Relaxed structures: RuN2

The amount of C in RuN2 was varied, by putting it in place of one N atom in cells of 24, 12 and 6 atoms. In each cell the atoms and the lattice relaxed.

RuN2 (Pnnm), relaxed in N12 (VASP):
{"group": "Pnnm", "cell": {"a": 4.061, "b": 4.851, "c": 2.685}, "sites": [["N", "4g", 0.1202, 0.4102, 0], ["Ru", "2a", 0, 0, 0]]}

RuN2 (Pnnm), relaxed in MS2 (VASP):
{"group": "Pnnm", "cell": {"a": 4.067, "b": 4.906, "c": 2.693}, "sites": [["N", "4g", 0.122, 0.4077, 0], ["Ru", "2a", 0, 0, 0]]}

C substituting for N in RuN2 (Pnnm), 6.25% C, relaxed in r2SCAN (our DFT code):
24
Lattice="-4.1383 4.9454 0 -3.9907 -4.8214 0 -4.0645 0.062 5.4671" pbc="T T T"
C -3.58 -2.642 0
N -4.621 -1.87 0
Ru -4.036 0.112 0
Ru -7.974 0.176 0
N -3.621 2.109 0
N -4.637 2.966 0
N -2.497 -0.438 1.346
Ru -6.158 2.473 1.341
Ru -6.087 -2.367 1.402
N -6.564 -0.397 1.371
N -1.514 0.44 1.395
N -5.564 0.489 1.387
N -7.627 -2.755 2.72
N -4.55 -1.917 2.717
Ru -8.13 0.124 2.739
Ru -4.065 0.062 2.728
N -7.701 2.128 2.747
N -4.623 2.967 2.75
Ru -6.085 -2.411 4.126
N -6.562 -0.376 4.121
N -10.629 -0.335 4.097
N -5.578 0.502 4.073
N -9.628 0.551 4.08
Ru -6.161 2.517 4.065

C substituting for N in RuN2 (Pnnm), 6.25% C, relaxed in PBEsol (our DFT code):
24
Lattice="-4.1393 4.92 0 -3.9749 -4.7826 0 -4.0571 0.0687 5.392" pbc="T T T"
C -3.582 -2.646 0
N -4.611 -1.829 0
Ru -4.029 0.119 0
Ru -7.974 0.206 0
N -3.623 2.107 0
N -4.649 2.963 0
N -2.492 -0.445 1.334
Ru -6.153 2.467 1.326
Ru -6.074 -2.345 1.368
N -6.554 -0.392 1.358
N -1.501 0.444 1.366
N -5.546 0.499 1.362
N -7.607 -2.724 2.687
N -4.541 -1.889 2.682
Ru -8.101 0.138 2.702
Ru -4.044 0.069 2.69
N -7.689 2.127 2.705
N -4.623 2.962 2.71
N -10.611 -0.323 4.034
N -5.558 0.513 4.026
N -9.603 0.568 4.03
Ru -6.157 2.506 4.024
Ru -6.071 -2.384 4.066
N -6.549 -0.376 4.058

C substituting for N in RuN2 (Pnnm), 6.25% C, relaxed in N12 (VASP):
24
Lattice="-4.1881 4.9633 0 -3.8904 -4.7148 0 -4.0392 0.1242 5.4425" pbc="T T T"
C -3.564 -2.557 0
N -4.571 -1.763 0
Ru -3.983 0.191 0
Ru -7.895 0.342 0
N -3.67 2.2 0
N -4.671 3.029 0
N -2.453 -0.429 1.34
Ru -6.189 2.507 1.329
Ru -6.039 -2.276 1.386
N -6.497 -0.313 1.37
N -1.485 0.428 1.389
N -5.501 0.545 1.373
N -7.565 -2.552 2.712
N -4.509 -1.817 2.705
Ru -4.004 0.149 2.726
Ru -8.043 0.273 2.716
N -7.714 2.287 2.731
N -4.658 3.022 2.737
Ru -6.041 -2.332 4.114
N -6.492 -0.305 4.102
N -10.536 -0.189 4.072
N -5.524 0.552 4.053
N -9.54 0.669 4.069
Ru -6.188 2.563 4.057

C substituting for N in RuN2 (Pnnm), 6.25% C, relaxed in HSE06 (our DFT code) (doubtful: this method may have relaxed the cell to another structure than the given one):
24
Lattice="-4.0456 4.8734 0 -4.0562 -4.8809 0 -4.0509 -0.0037 5.4253" pbc="T T T"
C -3.489 -2.37 0
N -4.701 -2.075 0
Ru -3.998 0.013 0
N -3.553 1.971 0
N -4.524 2.86 0
Ru -3.994 4.803 0
Ru -6.101 -2.467 1.441
N -6.569 -0.479 1.353
N -2.496 -0.441 1.358
N -5.58 0.398 1.381
N -1.505 0.418 1.395
Ru -6.069 2.408 1.36
N -7.628 -2.908 2.725
N -4.566 -2 2.67
Ru -8.123 -0.024 2.732
Ru -4.072 -0.02 2.694
N -7.623 1.969 2.7
N -4.56 2.877 2.755
N -9.631 0.394 4.045
N -5.556 0.414 4.03
Ru -6.095 2.411 3.984
Ru -6.074 -2.469 4.065
N -10.62 -0.483 4.072
N -6.547 -0.445 4.068

C substituting for N in RuN2 (Pnnm), 12.5% C, relaxed in r2SCAN (our DFT code):
12
Lattice="-4.0232 0.1677 2.786 4.0232 -0.1677 2.786 -0.1997 4.8458 2.786" pbc="T T T"
N -1.427 0.437 1.403
Ru 0.025 0.059 2.786
Ru -3.819 0.233 2.786
N 0.407 2.045 2.786
N -0.63 2.907 2.786
Ru -2.187 2.41 4.067
N -1.427 0.437 4.169
N 1.383 4.259 4.215
Ru 1.836 2.242 4.291
C 0.249 2.176 5.572
N -0.814 2.934 5.572
N 1.383 4.259 6.929

C substituting for N in RuN2 (Pnnm), 12.5% C, relaxed in PBEsol (our DFT code):
12
Lattice="-4.0113 0.1861 2.7541 4.0113 -0.1861 2.7541 -0.2226 4.8105 2.7541" pbc="T T T"
N -1.409 0.441 1.385
Ru 0.043 0.06 2.754
Ru -3.809 0.262 2.754
N 0.386 2.042 2.754
N -0.658 2.896 2.754
Ru -2.2 2.392 4.032
N -1.409 0.441 4.123
Ru 1.811 2.206 4.23
N 1.358 4.206 4.167
C 0.234 2.151 5.508
N -0.829 2.935 5.508
N 1.358 4.206 6.849

C substituting for N in RuN2 (Pnnm), 12.5% C, relaxed in N12 (VASP):
12
Lattice="-4.0125 0.1916 2.7583 4.0125 -0.1916 2.7583 -0.2295 4.8062 2.7583" pbc="T T T"
N -1.419 0.434 1.388
Ru 0.044 0.065 2.758
Ru -3.806 0.271 2.758
N 0.363 2.05 2.758
N -0.657 2.884 2.758
Ru -2.207 2.39 4.041
N -1.419 0.434 4.128
Ru 1.806 2.199 4.234
N 1.364 4.21 4.172
C 0.225 2.16 5.517
N -0.819 2.916 5.517
N 1.364 4.21 6.861

C substituting for N in RuN2 (Pnnm), 12.5% C, relaxed in HSE06 (our DFT code):
12
Lattice="-4.0057 0.1522 2.7528 4.0057 -0.1522 2.7528 -0.1805 4.8349 2.7528" pbc="T T T"
N -1.43 0.435 1.38
Ru 0.008 0.054 2.753
Ru -3.811 0.183 2.753
N 0.404 2.017 2.753
N -0.604 2.888 2.753
Ru -2.158 2.402 4.028
N -1.43 0.435 4.126
Ru 1.848 2.25 4.23
N 1.389 4.265 4.163
C 0.285 2.219 5.506
N -0.797 2.913 5.506
N 1.389 4.265 6.848

C substituting for N in RuN2 (Pnnm), 25% C, relaxed in r2SCAN (our DFT code):
6
Lattice="0 0 2.7766 4.0403 -0.2355 0 -0.2815 4.8292 0" pbc="T T T"
Ru 0.163 0.086 0
C 0.235 2.134 0
N 3.241 2.715 0
N 2.643 0.207 1.388
Ru 1.776 2.143 1.388
N 1.34 4.2 1.388

C substituting for N in RuN2 (Pnnm), 25% C, relaxed in PBEsol (our DFT code):
6
Lattice="0 0 2.7466 4.0286 -0.2462 0 -0.2955 4.7937 0" pbc="T T T"
Ru 0.166 0.087 0
C 0.228 2.119 0
N 3.212 2.696 0
N 2.646 0.199 1.373
Ru 1.759 2.115 1.373
N 1.321 4.152 1.373

C substituting for N in RuN2 (Pnnm), 25% C, relaxed in N12 (VASP):
6
Lattice="0 0 2.7486 4.0282 -0.2508 0 -0.3013 4.7887 0" pbc="T T T"
Ru 0.168 0.091 0
C 0.214 2.125 0
N 3.221 2.675 0
N 2.634 0.19 1.374
Ru 1.753 2.108 1.374
N 1.326 4.157 1.374

C substituting for N in RuN2 (Pnnm), 25% C, relaxed in MS2 (VASP):
6
Lattice="0 0 2.7595 4.0401 -0.2372 0 -0.283 4.8369 0" pbc="T T T"
Ru 0.162 0.076 0
C 0.231 2.139 0
N 3.238 2.72 0
N 2.646 0.217 1.38
Ru 1.782 2.147 1.38
N 1.334 4.2 1.38

C substituting for N in RuN2 (Pnnm), 25% C, relaxed in HSE06 (our DFT code):
6
Lattice="0 0 2.7481 4.0133 -0.2337 0 -0.2788 4.8066 0" pbc="T T T"
Ru 0.161 0.072 0
C 0.232 2.128 0
N 3.216 2.7 0
N 2.623 0.212 1.374
Ru 1.773 2.137 1.374
N 1.33 4.183 1.374
